Relaxed structures: Zr6SiGe5

In Zr6SiGe5, every Zr atom was replaced by Ca, Ti, Y or Hf. Each began in the structure of Zr6SiGe5, and the atoms and the lattice relaxed within its symmetry.

Zr6SiGe5 (C2), relaxed in GAM (VASP):
{"group": "C2", "cell": {"a": 8.589, "b": 10.088, "c": 5.355, "beta": 110.88}, "sites": [["Ge", "2a", 0, 0.0014, 0], ["Ge", "4c", 0.1635, 0.166, 0.8282], ["Ge", "4c", 0.1664, 0.5041, 0.3361], ["Si", "2b", 0, 0.6603, 0.5], ["Zr", "2a", 0, 0.7267, 0], ["Zr", "2b", 0, 0.9321, 0.5], ["Zr", "4c", 0.1653, 0.4406, 0.8326], ["Zr", "4c", 0.1731, 0.2291, 0.3335]]}

Ca6SiGe5 (C2), relaxed in PBEsol (VASP):
{"group": "C2", "cell": {"a": 9.09, "b": 10.741, "c": 5.987, "beta": 101.65}, "sites": [["Ca", "2a", 0, 0.7774, 0], ["Ca", "2b", 0, 0.5543, 0.5], ["Ca", "4c", 0.1667, 0.2795, 0.3351], ["Ca", "4c", 0.1677, 0.0547, 0.8341], ["Ge", "2b", 0, 0.8402, 0.5], ["Ge", "4c", 0.1647, 0.3424, 0.8359], ["Ge", "4c", 0.1663, 0.9933, 0.3333], ["Si", "2a", 0, 0.4884, 0]]}

Ca6SiGe5 (C2), relaxed in GAM (VASP):
{"group": "C2", "cell": {"a": 9.279, "b": 11.025, "c": 6.123, "beta": 101.32}, "sites": [["Ca", "2a", 0, 0.7732, 0], ["Ca", "2b", 0, 0.5537, 0.5], ["Ca", "4c", 0.1651, 0.2808, 0.3358], ["Ca", "4c", 0.1717, 0.0548, 0.8353], ["Ge", "2b", 0, 0.839, 0.5], ["Ge", "4c", 0.1636, 0.3441, 0.8386], ["Ge", "4c", 0.1645, 0.9947, 0.3317], ["Si", "2a", 0, 0.4853, 0]]}

Ti6SiGe5 (C2), relaxed in PBEsol (VASP):
{"group": "C2", "cell": {"a": 8.126, "b": 9.504, "c": 5.101, "beta": 109.79}, "sites": [["Ge", "2a", 0, 0.9909, 0], ["Ge", "4c", 0.1649, 0.1768, 0.8311], ["Ge", "4c", 0.1661, 0.4931, 0.3355], ["Si", "2b", 0, 0.6712, 0.5], ["Ti", "2a", 0, 0.7231, 0], ["Ti", "2b", 0, 0.9366, 0.5], ["Ti", "4c", 0.1662, 0.4443, 0.8335], ["Ti", "4c", 0.1713, 0.2249, 0.3344]]}

Ti6SiGe5 (C2), relaxed in GAM (VASP):
{"group": "C2", "cell": {"a": 8.239, "b": 9.546, "c": 5.067, "beta": 113.25}, "sites": [["Ge", "2a", 0, 0.9964, 0], ["Ge", "4c", 0.1616, 0.1725, 0.8222], ["Ge", "4c", 0.167, 0.4983, 0.3371], ["Si", "2b", 0, 0.6639, 0.5], ["Ti", "2a", 0, 0.7257, 0], ["Ti", "2b", 0, 0.9298, 0.5], ["Ti", "4c", 0.1657, 0.4426, 0.834], ["Ti", "4c", 0.1759, 0.2287, 0.3296]]}

Y6SiGe5 (C2), relaxed in PBEsol (VASP):
{"group": "C2", "cell": {"a": 8.863, "b": 10.582, "c": 5.758, "beta": 103.9}, "sites": [["Ge", "2b", 0, 0.8323, 0.5], ["Ge", "4c", 0.1648, 0.3347, 0.8364], ["Ge", "4c", 0.166, 0.0012, 0.3325], ["Si", "2a", 0, 0.4969, 0], ["Y", "2a", 0, 0.7758, 0], ["Y", "2b", 0, 0.5551, 0.5], ["Y", "4c", 0.1668, 0.2785, 0.335], ["Y", "4c", 0.1684, 0.0555, 0.8336]]}

Y6SiGe5 (C2), relaxed in GAM (VASP):
{"group": "C2", "cell": {"a": 8.937, "b": 10.733, "c": 5.795, "beta": 104.27}, "sites": [["Ge", "2b", 0, 0.8332, 0.5], ["Ge", "4c", 0.1642, 0.0011, 0.3309], ["Ge", "4c", 0.1648, 0.3366, 0.8371], ["Si", "2a", 0, 0.4927, 0], ["Y", "2a", 0, 0.7743, 0], ["Y", "2b", 0, 0.5531, 0.5], ["Y", "4c", 0.1655, 0.2812, 0.3341], ["Y", "4c", 0.1724, 0.0544, 0.8347]]}

Hf6SiGe5 (C2), relaxed in PBEsol (VASP):
{"group": "C2", "cell": {"a": 8.472, "b": 9.931, "c": 5.316, "beta": 109.85}, "sites": [["Ge", "2a", 0, 0.9954, 0], ["Ge", "4c", 0.1648, 0.1723, 0.8313], ["Ge", "4c", 0.1659, 0.4974, 0.3357], ["Hf", "2a", 0, 0.7261, 0], ["Hf", "2b", 0, 0.9344, 0.5], ["Hf", "4c", 0.1662, 0.4409, 0.8337], ["Hf", "4c", 0.1707, 0.2278, 0.3346], ["Si", "2b", 0, 0.6673, 0.5]]}

Hf6SiGe5 (C2), relaxed in GAM (VASP):
{"group": "C2", "cell": {"a": 8.556, "b": 9.966, "c": 5.299, "beta": 112.02}, "sites": [["Ge", "2a", 0, 0.0018, 0], ["Ge", "4c", 0.1628, 0.1659, 0.8264], ["Ge", "4c", 0.1665, 0.5042, 0.3362], ["Hf", "2a", 0, 0.7281, 0], ["Hf", "2b", 0, 0.9304, 0.5], ["Hf", "4c", 0.1655, 0.4392, 0.8327], ["Hf", "4c", 0.1737, 0.2306, 0.3325], ["Si", "2b", 0, 0.66, 0.5]]}

Y6SiGe5 (C2), held on the lattice of Zr6SiGe5, relaxed in r2SCAN (VASP):
{"group": "C2", "cell": {"a": 8.581, "b": 10.112, "c": 5.42, "beta": 108.78}, "sites": [["Ge", "2a", 0, 0.0009, 0], ["Ge", "4c", 0.1649, 0.5033, 0.3375], ["Ge", "4c", 0.1657, 0.1658, 0.8315], ["Si", "2b", 0, 0.6621, 0.5], ["Y", "2a", 0, 0.7252, 0], ["Y", "2b", 0, 0.939, 0.5], ["Y", "4c", 0.1669, 0.4414, 0.8364], ["Y", "4c", 0.1683, 0.2259, 0.3329]]}

Y6SiGe5 (C2), held on the lattice of Zr6SiGe5, relaxed in PBEsol (VASP):
{"group": "C2", "cell": {"a": 8.528, "b": 10.039, "c": 5.377, "beta": 109.08}, "sites": [["Ge", "2a", 0, 0.0011, 0], ["Ge", "4c", 0.1652, 0.5033, 0.3375], ["Ge", "4c", 0.1657, 0.1656, 0.8312], ["Si", "2b", 0, 0.6621, 0.5], ["Y", "2a", 0, 0.7256, 0], ["Y", "2b", 0, 0.9385, 0.5], ["Y", "4c", 0.1668, 0.441, 0.8364], ["Y", "4c", 0.1683, 0.2264, 0.3327]]}

Y6SiGe5 (C2), held on the lattice of Zr6SiGe5, relaxed in GAM (VASP):
{"group": "C2", "cell": {"a": 8.589, "b": 10.089, "c": 5.355, "beta": 110.87}, "sites": [["Ge", "2a", 0, 0.0042, 0], ["Ge", "4c", 0.163, 0.1633, 0.8258], ["Ge", "4c", 0.1664, 0.5066, 0.3393], ["Si", "2b", 0, 0.6573, 0.5], ["Y", "2a", 0, 0.7262, 0], ["Y", "2b", 0, 0.934, 0.5], ["Y", "4c", 0.1655, 0.441, 0.8365], ["Y", "4c", 0.1719, 0.2283, 0.3308]]}
